Relaxed structures: Pb4CdS5

Films of Pb4CdS5 were cut with (001) or (100) faces. Each has the bulk's composition, and bare surfaces. Indices refer to the conventional cell of the ordered crystal (I4/m). On the cubic axes of the simpler crystal in which Cd and Pb aren't told apart, (001) is of the type {100} and (100) is of the type {310}. The in-plane lattice was held at the bulk's, and all atoms relaxed.

Pb4CdS5 (I4/m), relaxed in r2SCAN+SOC:
{"group": "I4/m", "cell": {"a": 9.268, "c": 5.917}, "sites": [["Cd", "2b", 0, 0, 0.5], ["Pb", "8h", 0.1042, 0.2958, 0], ["S", "2a", 0, 0, 0], ["S", "8h", 0.0988, 0.2762, 0.5]]}

The (001) surface of Pb4CdS5 (I4/m), 8.8 Å film, relaxed in r2SCAN+SOC:
30
Lattice="9.2675 0 0 0 9.2675 0 0 0 18.8537" pbc="T T F"
S 6.741 0.908 6.509
S 0.908 2.527 6.509
S 8.36 6.741 6.509
S 2.527 8.36 6.509
Pb 3.54 1.877 6.583
Pb 7.39 3.54 6.583
Pb 1.877 5.728 6.583
Pb 5.728 7.39 6.583
Cd 0 0 6.72
S 4.634 4.634 6.846
S 0 0 9.427
Pb 6.516 0.892 9.427
S 3.712 1.947 9.427
Pb 0.892 2.752 9.427
S 7.321 3.712 9.427
Cd 4.634 4.634 9.427
S 1.947 5.555 9.427
Pb 8.376 6.516 9.427
S 5.555 7.321 9.427
Pb 2.752 8.376 9.427
S 4.634 4.634 12.007
Cd 0 0 12.133
S 6.741 0.908 12.345
Pb 3.54 1.877 12.27
S 0.908 2.527 12.345
Pb 7.39 3.54 12.27
Pb 1.877 5.728 12.27
S 8.36 6.741 12.345
Pb 5.728 7.39 12.27
S 2.527 8.36 12.345

The (100) surface of Pb4CdS5 (I4/m), 9.2 Å film, relaxed in HSE06:
20
Lattice="9.268 0 0 0 5.9248 0 0 0 21.6304" pbc="T T F"
Pb 0.751 0 6.61
S 0.848 2.962 6.781
S 7.304 0 7.58
Pb 7.445 2.962 7.627
S 4.669 2.962 8.502
Cd 4.885 0 8.647
S 2.296 0 8.806
Pb 2.034 2.962 9.176
Pb 8.415 0 10.418
S 8.132 2.962 10.416
S 5.77 0 11.214
Pb 5.487 2.962 11.212
Pb 2.6 0 12.454
S 2.339 2.962 12.824
Cd 9.017 2.962 12.984
S 9.233 0 13.128
Pb 6.457 0 14.004
S 6.598 2.962 14.051
S 3.786 0 14.85
Pb 3.883 2.962 15.02

The (100) surface of Pb4CdS5 (I4/m), 9.2 Å film, relaxed in PBEsol:
20
Lattice="9.1577 0 0 0 5.8537 0 0 0 21.6304" pbc="T T F"
Pb 0.695 0 6.697
S 0.803 2.927 6.842
S 7.164 0 7.61
Pb 7.301 2.927 7.661
S 4.566 2.927 8.551
Cd 4.785 0 8.715
S 2.21 0 8.935
Pb 1.933 2.927 9.282
Pb 8.345 0 10.389
S 8.047 2.927 10.405
S 5.69 0 11.226
Pb 5.391 2.927 11.242
Pb 2.646 0 12.349
S 2.368 2.927 12.695
Cd 8.951 2.927 12.915
S 0.013 0 13.08
Pb 6.436 0 13.97
S 6.572 2.927 14.021
S 3.776 0 14.788
Pb 3.884 2.927 14.934

The (100) surface of Pb4CdS5 (I4/m), 9.2 Å film, relaxed in r2SCAN:
20
Lattice="9.2723 0 0 0 5.9266 0 0 0 21.6304" pbc="T T F"
Pb 0.75 0 6.613
S 0.854 2.963 6.802
S 7.308 0 7.586
Pb 7.445 2.963 7.627
S 4.664 2.963 8.495
Cd 4.885 0 8.653
S 2.291 0 8.824
Pb 2.031 2.963 9.212
Pb 8.437 0 10.411
S 8.131 2.963 10.417
S 5.777 0 11.213
Pb 5.471 2.963 11.22
Pb 2.606 0 12.419
S 2.345 2.963 12.807
Cd 9.024 2.963 12.978
S 9.244 0 13.135
Pb 6.464 0 14.004
S 6.6 2.963 14.045
S 3.782 0 14.828
Pb 3.886 2.963 15.018

The (100) surface of Pb4CdS5 (I4/m), 9.2 Å film, relaxed in r2SCAN+SOC:
20
Lattice="9.2675 0 0 0 5.9167 0 0 0 21.6304" pbc="T T F"
Pb 0.779 0 6.605
S 0.88 2.958 6.828
S 7.334 0 7.59
Pb 7.484 2.958 7.647
S 4.672 2.958 8.471
Cd 4.909 0 8.619
S 2.324 0 8.787
Pb 2.067 2.958 9.219
Pb 8.441 0 10.429
S 8.109 2.958 10.439
S 5.793 0 11.192
Pb 5.461 2.958 11.201
Pb 2.567 0 12.411
S 2.31 2.958 12.843
Cd 8.993 2.958 13.011
S 9.23 0 13.159
Pb 6.418 0 13.983
S 6.567 2.958 14.04
S 3.754 0 14.803
Pb 3.854 2.958 15.026
